Tetragonal LaBiPb2 from first principles

This crystal was built from LaPb3 (Pm-3m) by replacing 33.3% of the Pb by Bi in an ordered pattern.

We optimised the atoms and lattice with plane-wave r2SCAN in VASP, keeping the symmetry. We then ran r2SCAN+SOC (VASP) on the result. For comparison we relaxed it with PBEsol (VASP) and the machine-learned potential MACE-MPA-0.

Computing times, on virtual CPUs of a shared AMD EPYC server
Method | k-points | One run
r2SCAN (VASP) | 7×7×7 | not given
r2SCAN (GPAW) | 7×7×7 | 2.3 min on 8 CPUs
PBEsol (VASP) | 7×7×7 | not given
r2SCAN+SOC (VASP) | 7×7×7 | not given
MACE-MPA-0 | n/a | under 1 s on 1 CPU
One run is the wall time to compute the 4-atom cell from scratch, at fixed geometry with those k-points, plus any analysis of its bands, orbitals and charges, which differs between methods.

The density of states is a broadened average over interpolated bands, and can be 20% or more from the value at the Fermi level itself.

Property | Method and value
Formation energy (eV/atom) | r2SCAN gives −0.580, PBEsol gives −0.530, MACE-MPA-0 gives −0.502
Volume per atom (Å³) | r2SCAN gives 30.85, PBEsol gives 29.52, MACE-MPA-0 gives 31.10
Bulk modulus (GPa) | PBEsol gives 56, MACE-MPA-0 gives 50
Density of states within 0.4 eV of E_F (states/eV per atom) | r2SCAN gives 0.63, PBEsol gives 0.65, r2SCAN+SOC gives 0.55
Shear modulus (GPa) | MACE-MPA-0 gives 14
Debye temperature from elasticity (K) | MACE-MPA-0 gives 126

It has no band gap in r2SCAN.

At 0 K, r2SCAN finds no imaginary vibration at the zone centre.

The crystal is tetragonal (P4/mmm). Its primitive cell in extended XYZ format, in Å:
4
Lattice="5.2119 0 0 0 4.8661 0 0 0 4.8661" pbc="T T T"
La 0 0 0
Bi 0 2.433 2.433
Pb 2.606 2.433 0
Pb 2.606 0 2.433